Rb2MgZn2Se4 (C2/m)

The starting structure is a calculated one from the Alexandria database (agm004559431).

How was it computed?
Structure relaxed by HSE06 in our DFT code. Relaxed separately: r2SCAN (our DFT code), the machine-learned potential PET-OMat-S and r2SCAN+rVV10 (our DFT code).

Computing times, on virtual CPUs of a shared AMD EPYC server
Method | k-points | One run
HSE06 (our DFT code) | 7×4×7 | 69 s on 8 CPUs
HSE06 (VASP) | 4×2×4 | not given
r2SCAN (our DFT code) | 7×4×7 | 2.2 min on 1 CPU
r2SCAN+rVV10 (our DFT code) | 7×4×7 | 76 s on 1 CPU
OFR2 (VASP) | 7×4×7 | not given
HISS (our DFT code) | 4×2×4 | 66 s on 2 CPUs
PET-OMat-S | n/a | under 1 s on 1 CPU
One run is the wall time to compute the 9-atom cell from scratch, at fixed geometry with those k-points, plus any analysis of its bands, orbitals and charges, which differs between methods. Semilocal runs correct the energies, forces and stresses of HSE06 (VASP) for a coarse k-mesh, and a single run's time leaves them out.

Where are the atoms?
The crystal is monoclinic, C2/m (No. 12), with a = 15.854 Å, b = 4.032 Å, c = 7.953 Å, β = 107.8°. Its sites are Mg 2a (0, 0, 0); Zn 4i (0.3288, 0, 0.019); Se 4i (0.2074, 0, 0.175), 4i (0.4790, 0, 0.214); Rb 4i (0.1245, 0, 0.541).

What does the calculation predict?
Property | Method and value
Band gap (eV) | HSE06 gives 2.91, r2SCAN gives 2.59, r2SCAN+rVV10 gives 2.58
Formation energy (eV/atom) | HSE06 gives −1.154, r2SCAN gives −1.202, PET-OMat-S gives −1.012, r2SCAN+rVV10 gives −1.203
Volume per atom (Å³) | HSE06 gives 26.89, r2SCAN gives 26.55, PET-OMat-S gives 27.48, r2SCAN+rVV10 gives 25.91
Bulk modulus (GPa) | PET-OMat-S gives 26
Harmonic-mean electron mass (m_e) | r2SCAN gives 0.220, r2SCAN+rVV10 gives 0.218
Shear modulus (GPa) | PET-OMat-S gives 14
Debye temperature from elasticity (K) | PET-OMat-S gives 198
Highest TO phonon at Γ (cm⁻¹) | PET-OMat-S gives 264

In HSE06 the gap is nearly direct; the valence edge is mainly Se p; the conduction edge is mainly Se s and Zn s. Local-orbital WC in the program GPAW disagrees on the band gap, giving 1.71 eV.

What is known of its stability?
At 0 K, PBEsol in our DFT code finds no imaginary vibration at the zone centre.